Relaxed structures: Ta3Al5

One point defect at a time was put into Ta3Al5: Al vacancy (next to 8 Al and 4 Ta); Ta vacancy (site 1 of 3). The perfect cell has 32 atoms. Its lattice was held, and the atoms relaxed.

A neutral Al vacancy (next to 8 Al and 4 Ta) in Ta3Al5 (P4/mmm), 32-atom cell, relaxed in r2SCAN (VASP):
{"group": "I4/mmm", "cell": {"a": 7.913, "c": 16.492}, "sites": [["Al", "2b", 0, 0, 0.5], ["Al", "4c", 0, 0.5, 0], ["Al", "16n", 0, 0.2455, 0.1219], ["Al", "16n", 0, 0.2508, 0.3748], ["Ta", "4d", 0, 0.5, 0.25], ["Ta", "4e", 0, 0, 0.2493], ["Ta", "8f", 0.25, 0.25, 0.25], ["Ta", "8h", 0.2459, 0.2459, 0.5]]}

A neutral Al vacancy (next to 8 Al and 4 Ta) in Ta3Al5 (P4/mmm), 32-atom cell, relaxed in PBEsol (VASP):
{"group": "I4/mmm", "cell": {"a": 7.884, "c": 16.509}, "sites": [["Al", "2b", 0, 0, 0.5], ["Al", "4c", 0, 0.5, 0], ["Al", "16n", 0, 0.2452, 0.1221], ["Al", "16n", 0, 0.2509, 0.3745], ["Ta", "4d", 0, 0.5, 0.25], ["Ta", "4e", 0, 0, 0.2494], ["Ta", "8f", 0.25, 0.25, 0.25], ["Ta", "8h", 0.2462, 0.2462, 0.5]]}

A neutral Ta vacancy (site 1 of 3) in Ta3Al5 (P4/mmm), 32-atom cell, relaxed in r2SCAN (VASP):
{"group": "I4/mmm", "cell": {"a": 7.913, "c": 16.492}, "sites": [["Al", "4d", 0, 0.5, 0.25], ["Al", "4e", 0, 0, 0.2506], ["Al", "16n", 0, 0.2489, 0.3763], ["Al", "16n", 0, 0.2526, 0.125], ["Ta", "2b", 0, 0, 0.5], ["Ta", "4c", 0, 0.5, 0], ["Ta", "8f", 0.25, 0.25, 0.25], ["Ta", "8h", 0.2435, 0.2435, 0]]}

A neutral Ta vacancy (site 1 of 3) in Ta3Al5 (P4/mmm), 32-atom cell, relaxed in PBEsol (VASP):
{"group": "I4/mmm", "cell": {"a": 7.884, "c": 16.509}, "sites": [["Al", "4d", 0, 0.5, 0.25], ["Al", "4e", 0, 0, 0.2501], ["Al", "16n", 0, 0.2489, 0.3766], ["Al", "16n", 0, 0.2516, 0.1245], ["Ta", "2b", 0, 0, 0.5], ["Ta", "4c", 0, 0.5, 0], ["Ta", "8f", 0.25, 0.25, 0.25], ["Ta", "8h", 0.2437, 0.2437, 0]]}
